Tetragonal Sr2Pt4AgP3 from first principles

This crystal was modelled from Sr2Pt4AgSb3 (P-4m2) by replacing Sb by P.

How was it computed?
r2SCAN: meta-GGA DFT (VASP), gave the structure
PBEsol: plane-wave DFT (VASP), relaxed for itself
PET-MAD-S 1.6: machine-learned potential, relaxed for itself

Computing times, on virtual CPUs of a shared Intel Xeon server
Method | k-points | One run
r2SCAN (VASP) | 7×7×3 | 3.9 min on 1 CPU
PBEsol (VASP) | 7×7×3 | 1.9 min on 1 CPU
PET-MAD-S 1.6 | n/a | under 1 s on 1 CPU
One run is the wall time to compute the 10-atom cell from scratch, at fixed geometry with those k-points, plus any analysis of its bands, orbitals and charges, which differs between methods.

A machine-learned potential finds that this structure, once disturbed, distorts and gains at least 57 meV per atom. In a related crystal, the density of states at E_F still moved on a denser k-mesh. The formation energy's elemental references include orthorhombic P. The density of states is a broadened average over interpolated bands, and can be 20% or more from the value at the Fermi level itself.

Where are the atoms?
data_Sr2Pt4AgP3
_symmetry_space_group_name_H-M 'P-4m2'
_symmetry_Int_Tables_number 115
_cell_length_a 4.366
_cell_length_b 4.366
_cell_length_c 9.841
_cell_angle_alpha 90
_cell_angle_beta 90
_cell_angle_gamma 90
loop_
_atom_site_label
_atom_site_fract_x
_atom_site_fract_y
_atom_site_fract_z
Sr1 0 0.5 0.2525
Ag1 0.5 0.5 0.5
P1 0 0 0.5
P2 0.5 0 0.1201
Pt1 0 0 0
Pt2 0.5 0.5 0
Pt3 0.5 0 0.353

What does the calculation predict?
Property | Method and value
Formation energy (eV/atom) | r2SCAN gives −0.781, PBEsol gives −0.726, PET-MAD-S 1.6 gives −0.790
Volume per atom (Å³) | r2SCAN gives 18.76, PBEsol gives 18.31, PET-MAD-S 1.6 gives 18.80
Density of states at E_F (states/eV per atom) | r2SCAN gives 0.38, PBEsol gives 0.41

It has no band gap in r2SCAN.

What is known of its stability?
At 0 K, PET-MAD-S 1.6 finds it unstable against strain.